Magnetic moments of HgFeF4 (I4/mcm)

The starting structure is that of CdCuF4 (I4/mcm), with Cu replaced by Fe, and Cd replaced by Hg.

VASP relaxed the atoms and the lattice in PBE+U, with PBE PAW potentials (F, Fe_pv, Hg), a 520 eV cutoff, Gaussian smearing of 0.05 eV, U = 5.3 eV on Fe d and 6×6×6 k-points along the computed cell's own vectors. r2SCAN was run once at that geometry, with no U, from the same starting spins. The spins are collinear and spin–orbit coupling is left out, so no moment has an orbital part. An atom's moment is the part within a sphere round it, so the atoms' moments needn't add up to the cell's. In a test, such moments on V to Ni lay typically 0.2 to 0.4 μB from measured ordered moments. In a test, a search of spin orders like the one below ended with antiparallel spins for three in four known antiferromagnets, and with parallel ones for seven in eight ferromagnets.

Computing times, on virtual CPUs of a shared Intel Xeon server
Method | k-points | Work | Runs | Total CPU time
PBE+U (VASP) | 6×6×6 | 1 cell of 12 atoms, relaxed | 8 | 4 h
r2SCAN (VASP) | 6×6×6 | 1 cell of 12 atoms, fixed geometry | 1 | 94 min
A total includes any relaxation, mostly from another method's geometry, and further runs for band edges, spin states, other properties or references, whose cells and meshes can differ.

A machine-learned potential finds that the relaxed structure, once disturbed, distorts and gains about 11 meV per atom or more. The PBE+U formation energy is against the pure elements, each relaxed by the same method but with no U on Fe. It includes the fitted corrections of Wang et al. (2021) that the Materials Project uses: −0.462 eV for each F and −2.256 eV for each Fe. In a test on known compounds, such values lay typically 0.05 eV per atom from measured enthalpies, and over 0.18 in one case of ten. It doesn't show whether the crystal is stable against other compounds.

The crystal is tetragonal (I4/mcm). Its 12-atom cell in JSON:
{"lattice_angstrom": [[-2.7348, 2.7348, 5.5188], [2.7348, -2.7348, 5.5188], [2.7348, 2.7348, -5.5188]], "species": ["F", "F", "F", "F", "F", "F", "F", "F", "Fe", "Fe", "Hg", "Hg"], "fractional": [[0.9201, 0.4201, 0.0974], [0.6773, 0.1773, 0.0974], [0.0799, 0.5799, 0.9026], [0.5799, 0.6773, 0.5], [0.3227, 0.8227, 0.9026], [0.8227, 0.9201, 0.5], [0.4201, 0.3227, 0.5], [0.1773, 0.0799, 0.5], [0.5, 0.0, 0.5], [0.0, 0.5, 0.5], [0.25, 0.25, 0.0], [0.75, 0.75, 0.0]]}

Spin moments in μB, in the same order of atoms:
PBE+U: −0.01 −0.01 −0.01 0.01 −0.01 0.01 0.01 0.01 3.79 −3.79 0.00 0.00
r2SCAN: −0.03 −0.03 −0.03 0.03 −0.03 0.03 0.03 0.03 3.78 −3.78 0.00 0.00

Net spin moment of the 12-atom cell: PBE+U gives 0.00 μB, r2SCAN gives 0.00 μB
Formation energy: PBE+U gives −2.092 eV/atom
Volume: PBE+U gives 13.76 Å³ per atom

In PBE+U the state given has antiparallel spins that cancel, and a gap at the computed k-points. Its spins started with sizes of 5 μB on Fe. The crystal was first relaxed from a start with parallel spins, and two other patterns of signs were then tried at that geometry. The lower lay 2 meV per atom of Fe below the first state, so it was relaxed in its turn and is the one given. The first had parallel spins, with a net moment of 8.00 μB for this cell. So small a difference leaves the true order open. The relaxation kept the symmetry of the atoms and their starting spins. Any distortions of under 0.02 Å were then averaged out.